Trigonal In4Ga2P3Sb3 from first principles

In4Ga2P3Sb3 was modelled from In4Ga2As3Sb3 (P3m1; itself made from InSb by substitution) by replacing As by P.

We optimised the atoms and lattice with plane-wave PBEsol in VASP, keeping the symmetry. For comparison we relaxed it with the machine-learned potential PET-MAD-S 1.6.

Computing times, on virtual CPUs of a shared server
Method | k-points | One run
PBEsol (VASP) | 6×6×1 | 2.5 min on 2 CPUs
HSE06 (VASP) | 4×4×1 | 11 min on 8 CPUs
PET-MAD-S 1.6 | n/a | under 1 s on 1 CPU
One run is the wall time to compute the 12-atom cell from scratch, at fixed geometry with those k-points, plus any analysis of its bands, orbitals and charges, which differs between methods.

The formation energy's elemental references include orthorhombic P.

The crystal is trigonal (P3m1). Its primitive cell in POSCAR format:
In4Ga2P3Sb3
1.0
4.278 0 0
-2.139 3.7048 0
0 0 21.2054
Ga P In Sb
2 3 4 3
Direct
0.3333 0.6667 0.1704
0.6667 0.3333 0.311
0 0 0.1411
0.3333 0.6667 0.2822
0.3333 0.6667 0.7968
0 0 0.0218
0 0 0.4909
0.3333 0.6667 0.6775
0.6667 0.3333 0.8338
0.6667 0.3333 0.4362
0 0 0.6221
0.6667 0.3333 0.9662

Method | Formation energy (eV/atom) | Volume per atom (Å³) | Bulk modulus (GPa)
PBEsol | −0.060 | 28.01 | n/a
PET-MAD-S 1.6 | −0.207 | 28.24 | 52

It has no band gap in PBEsol.

At 0 K, PET-MAD-S 1.6 finds no imaginary vibration in a supercell of 48 atoms.